Relaxed structures: Mo2AsP

Films of Mo2AsP with (100) faces were cut to different thicknesses. Each has the bulk's composition, and bare surfaces. Indices refer to the conventional cell of the ordered crystal (Pmn21). The in-plane lattice was held at the bulk's, and all atoms relaxed.

The (100) surface of Mo2AsP (Pmn21), 5.0 Å film, relaxed in PBE (VASP):
12
Lattice="5.8987 0 0 0 6.3639 0 0 0 16.3101" pbc="T T F"
As 2.646 2.813 6.318
P 5.574 0.354 6.467
Mo 1.42 5.122 6.762
Mo 4.56 4.42 6.873
Mo 1.258 1.153 8.155
Mo 4.352 2.057 8.155
P 0.494 3.471 8.155
As 3.26 6.085 8.155
Mo 4.56 4.42 9.438
Mo 1.42 5.122 9.548
P 5.574 0.354 9.843
As 2.646 2.813 9.992

The (100) surface of Mo2AsP (Pmn21), 6.6 Å film, relaxed in PBE (VASP):
16
Lattice="5.8987 0 0 0 6.3639 0 0 0 17.9652" pbc="T T F"
As 2.64 2.822 6.394
P 5.555 0.322 6.524
Mo 4.551 4.421 6.785
Mo 1.41 5.099 6.759
Mo 1.299 1.204 8.186
Mo 4.419 2.018 8.169
P 0.394 3.566 8.167
As 3.308 6.003 8.16
P 5.505 0.384 9.798
As 2.591 2.821 9.805
Mo 4.599 4.386 9.779
Mo 1.48 5.2 9.797
Mo 1.348 1.239 11.18
Mo 4.489 1.917 11.207
P 0.344 3.504 11.441
As 3.259 6.004 11.571

The (100) surface of Mo2AsP (Pmn21), 8.3 Å film, relaxed in PBE (VASP):
20
Lattice="5.8987 0 0 0 6.3639 0 0 0 19.6202" pbc="T T F"
As 2.638 2.809 6.356
P 5.552 0.332 6.51
Mo 4.544 4.407 6.762
Mo 1.401 5.096 6.75
Mo 1.319 1.183 8.119
Mo 4.417 2.022 8.095
As 3.316 5.991 8.139
P 0.373 3.572 8.175
P 5.554 0.471 9.81
As 2.624 2.75 9.81
Mo 4.598 4.394 9.81
Mo 1.461 5.2 9.81
P 0.373 3.572 11.445
Mo 1.319 1.183 11.501
Mo 4.417 2.022 11.525
As 3.316 5.991 11.481
Mo 4.544 4.407 12.858
Mo 1.401 5.096 12.87
P 5.552 0.332 13.11
As 2.638 2.809 13.264

The (100) surface of Mo2AsP (Pmn21), 9.9 Å film, relaxed in PBE (VASP):
24
Lattice="5.8987 0 0 0 6.3639 0 0 0 21.2753" pbc="T T F"
As 2.626 2.817 6.335
P 5.541 0.321 6.494
Mo 4.544 4.397 6.785
Mo 1.396 5.09 6.778
Mo 1.301 1.169 8.105
Mo 4.4 2.026 8.082
As 3.321 6.012 8.131
P 0.387 3.534 8.176
Mo 1.443 5.181 9.746
P 5.545 0.477 9.805
As 2.617 2.749 9.791
Mo 4.576 4.411 9.767
Mo 1.323 1.229 11.509
Mo 4.456 1.999 11.529
P 0.353 3.659 11.47
As 3.282 5.931 11.484
P 5.512 0.352 13.1
As 2.578 2.83 13.145
Mo 4.598 4.351 13.17
Mo 1.499 5.208 13.193
Mo 1.354 1.215 14.49
Mo 4.502 1.908 14.497
P 0.358 3.503 14.781
As 3.273 5.999 14.94
